Relaxed structures: RuNiAl3

Films of RuNiAl3 with (100) faces were cut to different thicknesses. Each has the bulk's composition, and bare surfaces. The in-plane lattice was held at the bulk's, and all atoms relaxed.

The (100) surface of RuNiAl3 (I4mm), 6.1 Å film, relaxed in PBEsol:
20
Lattice="13.9466 0 0 0 3.0557 0 0 0 17.5841" pbc="T T F"
Al 3.975 1.528 6.315
Al 9.979 1.528 6.458
Ru 1.431 1.528 6.672
Al 6.882 1.528 6.713
Ni 12.54 1.528 6.781
Ni 5.376 0 7.805
Ru 8.498 0 7.813
Al 0.044 0 8.078
Al 2.679 0 8.072
Al 11.356 0 8.105
Al 4.383 1.528 9.479
Al 7.017 1.528 9.506
Al 9.653 1.528 9.512
Ru 1.524 1.528 9.772
Ni 12.349 1.528 9.78
Ni 5.567 0 10.803
Ru 8.404 0 10.912
Al 13.855 0 10.871
Al 3.006 0 11.127
Al 10.948 0 11.269

The (100) surface of RuNiAl3 (I4mm), 7.6 Å film, relaxed in PBEsol:
25
Lattice="13.9466 0 0 0 3.0557 0 0 0 19.1122" pbc="T T F"
Al 4.072 1.528 6.321
Al 9.903 1.528 6.489
Ru 1.506 1.528 6.563
Al 6.834 1.528 6.772
Ni 12.482 1.528 6.756
Ru 8.433 0 7.924
Al 0.055 0 7.983
Al 2.724 0 8.014
Ni 5.407 0 7.963
Al 11.331 0 8.092
Ru 1.468 1.528 9.556
Al 4.302 1.528 9.556
Al 6.952 1.528 9.556
Al 9.638 1.528 9.556
Ni 12.532 1.528 9.556
Al 11.331 0 11.02
Al 0.055 0 11.129
Al 2.724 0 11.098
Ni 5.407 0 11.149
Ru 8.433 0 11.188
Al 6.834 1.528 12.34
Ni 12.482 1.528 12.356
Ru 1.506 1.528 12.549
Al 9.903 1.528 12.623
Al 4.072 1.528 12.791

The (100) surface of RuNiAl3 (I4mm), 9.2 Å film, relaxed in PBEsol:
30
Lattice="13.9466 0 0 0 3.0557 0 0 0 20.6402" pbc="T T F"
Al 4.052 1.528 6.357
Al 9.916 1.528 6.468
Ru 1.48 1.528 6.615
Al 6.823 1.528 6.761
Ni 12.525 1.528 6.752
Ru 8.443 0 7.872
Al 0.049 0 8.025
Ni 5.406 0 8.012
Al 2.707 0 8.056
Al 11.352 0 8.067
Al 6.963 1.528 9.539
Al 9.665 1.528 9.491
Ru 1.45 1.528 9.635
Al 4.292 1.528 9.587
Ni 12.503 1.528 9.595
Ni 5.53 0 11.045
Ru 8.423 0 11.006
Al 2.691 0 11.149
Al 11.265 0 11.053
Al 13.936 0 11.101
Al 4.379 1.528 12.573
Al 7.022 1.528 12.615
Al 9.68 1.528 12.584
Ni 12.38 1.528 12.628
Ru 1.469 1.528 12.768
Ni 5.552 0 13.888
Al 13.796 0 13.88
Ru 8.453 0 14.025
Al 2.943 0 14.172
Al 11.025 0 14.283

The (100) surface of RuNiAl3 (I4mm), 10.7 Å film, relaxed in PBEsol:
35
Lattice="13.9466 0 0 0 3.0557 0 0 0 22.1682" pbc="T T F"
Al 4.075 1.528 6.323
Al 9.906 1.528 6.496
Ru 1.491 1.528 6.562
Ni 12.491 1.528 6.749
Al 6.837 1.528 6.776
Ru 8.435 0 7.918
Al 0.051 0 7.974
Al 2.715 0 8.009
Ni 5.416 0 8.005
Al 11.344 0 8.1
Al 9.657 1.528 9.541
Ru 1.457 1.528 9.568
Al 4.297 1.528 9.568
Al 6.952 1.528 9.57
Ni 12.502 1.528 9.623
Al 0.013 0 11.084
Al 2.705 0 11.084
Ni 5.508 0 11.084
Ru 8.398 0 11.084
Al 11.271 0 11.084
Ni 12.502 1.528 12.545
Ru 1.457 1.528 12.601
Al 4.297 1.528 12.601
Al 6.952 1.528 12.598
Al 9.657 1.528 12.627
Al 11.344 0 14.068
Al 0.051 0 14.194
Al 2.715 0 14.159
Ni 5.416 0 14.163
Ru 8.435 0 14.251
Al 6.837 1.528 15.393
Ni 12.491 1.528 15.419
Ru 1.491 1.528 15.606
Al 9.906 1.528 15.672
Al 4.075 1.528 15.845
